Computed properties of WSe3 (P-421m)

WSe3 was modelled from WO3 (P-421m) by replacing O by Se.

Method
We optimised the atoms and lattice with plane-wave PBE in VASP, keeping the symmetry. We then ran the hybrid HSE06@PBE (GPAW) on the result. For comparison we relaxed it with the machine-learned potential PET-OMAD-S.

Computing times, on virtual CPUs of a shared server
Method | k-points | One run
PBE (VASP) | 3×3×6 | not given
revTPSS (VASP) | 3×3×6 | not given
HSE06@PBE (GPAW) | 2×2×3 | 7.4 min on 8 CPUs
PET-OMAD-S | n/a | under 1 s on 1 CPU
One run is the wall time to compute the 16-atom cell from scratch, at fixed geometry with those k-points, plus any analysis of its bands, orbitals and charges, which differs between methods.

An atom moved by 1.9 Å as the cell relaxed, so its bonds may not be those that it was built with. The cell's proportions changed by 71% as it relaxed. Spin-orbit coupling is left out of the properties listed below, though the crystal holds W. In PBE, the conduction edge lies off the points of symmetry and was only roughly located, which at times puts the electron mass 10% or more off.

Structure
data_WSe3
_symmetry_space_group_name_H-M 'P-421m'
_symmetry_Int_Tables_number 113
_cell_length_a 13.235
_cell_length_b 13.235
_cell_length_c 3.979
_cell_angle_alpha 90
_cell_angle_beta 90
_cell_angle_gamma 90
loop_
_atom_site_label
_atom_site_fract_x
_atom_site_fract_y
_atom_site_fract_z
Se1 0.1558 0.3442 0.507
Se2 0.2051 0.0991 0.0071
W1 0.2319 0.2681 0.0071

Properties
Property | Method and value
Band gap (eV) | PBE gives 0.57, HSE06@PBE gives 1.41
Formation energy (eV/atom) | PBE gives −0.020
Volume per atom (Å³) | PBE gives 43.57, PET-OMAD-S gives 35.02
Harmonic-mean electron mass (m_e) | PBE gives 3.500
Harmonic-mean hole mass (m_e) | PBE gives 1.54
Highest TO phonon at Γ (cm⁻¹) | PET-OMAD-S gives 346

In PBE the gap is indirect; the valence edge is mainly Se p; the conduction edge is mainly W d.

Stability
At 0 K, local-orbital PBE in the program CP2K finds no imaginary vibration at the zone centre, though PET-OMAD-S finds a vibration that is very soft or unstable.